Tetragonal Ni2AuSi from first principles

This crystal was derived from Ni2AuGa (P4/mmm) by replacing Ga by Si.

We optimised the atoms and lattice with plane-wave r2SCAN in our DFT code, keeping the symmetry. For comparison we relaxed it with the hybrid HSE06 (our DFT code).

Computing times, on virtual CPUs of a shared AMD EPYC server
Method | k-points | One run
r2SCAN (our DFT code) | 10×10×10 | 44 s on 1 CPU
SCAN (VASP) | 10×10×10 | not given
OFR2 (VASP) | 10×10×10 | not given
HSE06 (our DFT code) | 8×8×8 | 56 s on 2 CPUs
HISS (our DFT code) | 8×8×8 | 46 s on 2 CPUs
PBEsol+DMFT (w2dynamics) | 16×16×16 | not given
One run is the wall time to compute the 4-atom cell from scratch, at fixed geometry with those k-points, plus any analysis of its bands, orbitals and charges, which differs between methods. DMFT's k-points and times are for primitive cells, which can have fewer atoms, and one run covers its bands and all the iterations of its loop.

A machine-learned potential finds that this structure, once disturbed, distorts and gains at least 76 meV per atom. The properties listed below are for a state with no moment on Ni. The plasma energy is the unscreened one, from the bands' slopes on the Fermi surface, which was sampled on a fine grid of its own, and not on the k-mesh. It is not the plasmon's energy, which is shifted by transitions between bands. Among metals that have been measured, Drude fits to optical data mostly come within 10% of such values for simple and noble metals. They are up to about 40% lower for transition metals and their compounds, and lower still for strongly correlated ones. The mean over directions is a root mean square. Spin-orbit coupling can matter with Au: in tests on metals with 5d elements, it lowered the plasma energy by 5% typically and 17% at most. The product ρλ of resistivity and mean free path follows from the Fermi surface alone, which was sampled on a fine grid of its own, and not on the k-mesh. It assumes one mean free path λ for all electrons, and gives neither ρ nor λ by itself. The smaller it is, the less resistivity a thin film's or wire's surfaces add. As a guide to real films it is rough: among metals that have been measured, fits to resistivity against thickness match it for some, and are larger for most, at times tenfold. The mean over directions is a harmonic one, and can be far from the value in any one direction: here the values in the basal plane and along c differ by a factor of up to 1.5. Spin-orbit coupling can matter with Au: in tests on W and Pt, it raised ρλ by 10 to 25%. HSE06 tends to make a metal's bands too wide and its moments too large, so a GGA is often nearer to measurement.

The crystal is tetragonal (P4/mmm). Its primitive cell in JSON:
{"lattice_angstrom": [[3.7606, 0.0, 0.0], [0.0, 3.7606, 0.0], [0.0, 0.0, 3.5159]], "species": ["Ni", "Ni", "Si", "Au"], "fractional": [[0.0, 0.5, 0.5], [0.5, 0.0, 0.5], [0.5, 0.5, 0.0], [0.0, 0.0, 0.0]]}

At 0 K, PBEsol in our DFT code finds no imaginary vibration at the zone centre, though HSE06 finds it unstable, with imaginary vibration at the zone centre (down to 36i cm⁻¹).

Property | Method and value
Formation energy (eV/atom) | r2SCAN gives −0.090, HSE06 gives −0.106
Volume per atom (Å³) | r2SCAN gives 12.43, HSE06 gives 12.40
Drude plasma energy (mean over directions), in eV | r2SCAN gives 4.66
Resistivity times mean free path, ρλ (mean over directions), in 10⁻¹⁶ Ω m² | r2SCAN gives 9.4

It has no band gap in r2SCAN, and the states at the Fermi level are mainly Ni d. It has none in HSE06 or HISS either. Dynamical mean-field theory (PBEsol+DMFT in w2dynamics; U = 8.5 eV and J = 0.93 eV on Ni d) describes the paramagnet at 600 K. Such results depend on U and J. The paramagnet is a Fermi liquid. It has a mass enhancement of 1.3 and no large unscreened d moment.